Orthorhombic Cd4ZnS2Se3 from first principles

The starting structure is that of CdSe (F-43m), with 2/5 of the Se replaced by S and 1/5 of the Cd replaced by Zn in one ordered arrangement.

Method
We optimised the atoms and lattice with plane-wave PBEsol in GPAW, keeping the symmetry. We then ran PBE+D3(BJ) (VASP) on the result. For comparison we relaxed it with the machine-learned potential PET-OMAD-S.

Computing times, on virtual CPUs of a shared server
Method | k-points | One run
PBEsol (GPAW) | 6×6×6 | 5.3 min on 6 CPUs
PBE+D3(BJ) (VASP) | 6×6×6 | not given
PET-OMAD-S | n/a | under 1 s on 1 CPU
One run is the wall time to compute the 10-atom cell from scratch, at fixed geometry with those k-points, plus any analysis of its bands, orbitals and charges, which differs between methods.

The formation energy's elemental references include the S8 molecule.

Structure
The crystal is orthorhombic (Imm2). Its primitive cell in extended XYZ format, in Å:
10
Lattice="-4.1499 0 0 0 0 -5.8762 2.0749 -10.3941 -2.9381" pbc="T T T"
S 0 -1.899 -4.451
S -2.075 -8.495 -7.389
Zn 0 0 -5.802
Se 0 -6.244 -4.473
Se -2.075 -4.15 -1.535
Se -2.075 0 -1.274
Cd -2.075 -6.396 -2.898
Cd 0 -3.998 -5.836
Cd -2.075 -1.985 -3.003
Cd 0 -8.409 -5.941

Zn has 2 S at 2.33 and 2 Se at 2.47 Å.

Stability
At 0 K, PET-OMAD-S finds no imaginary vibration in a supercell of 80 atoms.

Properties
Property | Method and value
Band gap (eV) | PBEsol gives 0.70, PBE+D3(BJ) gives 0.84
Formation energy (eV/atom) | PBEsol gives −0.615, PET-OMAD-S gives −0.613
Volume per atom (Å³) | PBEsol gives 25.35, PET-OMAD-S gives 25.45
Bulk modulus (GPa) | PET-OMAD-S gives 56
Harmonic-mean electron mass (m_e) | PBEsol gives 0.080
Harmonic-mean hole mass (m_e) | PBEsol gives 0.21

In PBEsol the gap is direct; the valence edge is mainly Se p.